Relaxed structures: VTaO4

Films of VTaO4 with (100) faces were cut to different thicknesses. Each has the bulk's composition, and bare surfaces. The in-plane lattice was held at the bulk's, and all atoms relaxed.

The (100) surface of VTaO4 (I-4m2), 3.9 Å film, spin-polarized, relaxed in PBEsol (VASP):
12
Lattice="9.658 0 0 0 3.8728 0 0 0 14.9362" pbc="T T F"
O 6.691 1.936 6.143
O 0.64 0 6.479
O 4.401 0 6.479
O 2.773 1.936 6.716
V 4.795 1.936 6.716
Ta 2.429 0 7.066
Ta 7.258 1.936 7.87
O 7.602 0 8.22
V 9.624 0 8.221
O 5.469 1.936 8.457
O 9.23 1.936 8.457
O 1.862 0 8.793

The (100) surface of VTaO4 (I-4m2), 5.8 Å film, spin-polarized, relaxed in PBEsol (VASP):
18
Lattice="9.658 0 0 0 3.8728 0 0 0 16.8725" pbc="T T F"
O 4.487 0 6.049
O 2.701 1.936 6.145
Ta 2.538 0 6.61
V 4.772 1.936 6.564
O 6.597 1.936 6.591
O 0.662 0 6.841
O 2.895 0 8.436
O 7.511 0 8.436
V 9.432 0 8.436
O 4.953 1.936 8.436
Ta 7.112 1.936 8.436
O 9.09 1.936 8.436
O 0.662 0 10.032
Ta 2.538 0 10.262
V 4.772 1.936 10.308
O 6.597 1.936 10.281
O 2.701 1.936 10.728
O 4.487 0 10.823

The (100) surface of VTaO4 (I-4m2), 7.7 Å film, spin-polarized, relaxed in PBEsol (VASP):
24
Lattice="9.658 0 0 0 3.8728 0 0 0 18.8087" pbc="T T F"
O 4.383 0 6.262
O 6.686 1.936 6.285
O 0.581 0 6.508
O 2.718 1.936 6.45
V 4.785 1.936 6.573
Ta 2.388 0 6.824
Ta 7.261 1.936 8.038
O 7.641 0 8.211
V 0.024 0 8.447
O 5.263 1.936 8.409
O 9.25 1.936 8.367
O 2.139 0 8.643
O 6.968 1.936 10.165
O 0.434 0 10.399
O 4.421 0 10.442
V 4.853 1.936 10.362
O 2.812 1.936 10.598
Ta 2.432 0 10.771
Ta 7.217 1.936 11.985
V 9.614 0 12.236
O 5.41 1.936 12.301
O 7.547 0 12.359
O 1.857 0 12.524
O 9.212 1.936 12.547
